Rh4CuAl5 (P4/mmm)

The starting structure is a calculated one from the Open Quantum Materials Database.

Structure relaxed by r2SCAN in our DFT code. Relaxed separately: PBEsol (our DFT code) and the machine-learned potential PET-OMat-S.

Computing times, on virtual CPUs of a shared AMD EPYC server
Method | k-points | One run
r2SCAN (our DFT code) | 10×10×2 | 58 s on 1 CPU
PBEsol (our DFT code) | 10×10×2 | 30 s on 1 CPU
mBEEF (VASP) | 10×10×2 | not given
revTPSS (VASP) | 10×10×2 | not given
HSE06 (our DFT code) | 10×10×2 | 57 s on 4 CPUs
PET-OMat-S | n/a | under 1 s on 1 CPU
One run is the wall time to compute the 10-atom cell from scratch, at fixed geometry with those k-points, plus any analysis of its bands, orbitals and charges, which differs between methods.

The resistivity is only the part that phonons cause in a perfect, ordered crystal, by the Boltzmann equation with harmonic phonons and no thermal expansion. In tests, half of 74 compounds measured 1.1 to 2 times r2SCAN's value, or 1.2 to 2.1 times PBEsol's, in part from their defects. A quarter measured more, carbides often several times as much, and a few about a third less than was computed. The mean over directions is the inverse of the mean conductivity, and is near a polycrystal's value. The density of states is a broadened average over interpolated bands, and can be 20% or more from the value at the Fermi level itself.

The crystal is tetragonal (P4/mmm). Its primitive cell in POSCAR format:
Rh4CuAl5
1.0
2.9649 0 0
0 2.9649 0
0 0 14.9673
Al Cu Rh
5 1 4
Direct
0.5 0.5 0.5
0.5 0.5 0.0991
0.5 0.5 0.9009
0.5 0.5 0.2994
0.5 0.5 0.7006
0 0 0
0 0 0.1986
0 0 0.8014
0 0 0.4
0 0 0.6

Formation energy (eV/atom): r2SCAN gives −0.986, PBEsol gives −0.922, PET-OMat-S gives −0.906
Volume per atom (Å³): r2SCAN gives 13.16, PBEsol gives 13.09, PET-OMat-S gives 13.49
Resistivity from phonons at 300 K (mean over directions), in μΩ cm: r2SCAN gives 5.7, PBEsol gives 5.9
Bulk modulus (GPa): PBEsol gives 193, PET-OMat-S gives 169
Density of states at E_F (states/eV per atom): r2SCAN gives 0.23, PBEsol gives 0.24
Shear modulus (GPa): PBEsol gives 103, PET-OMat-S gives 82

It has no band gap in r2SCAN. It has none in HSE06 either.

At 0 K, r2SCAN finds no imaginary vibration in a supercell of 320 atoms.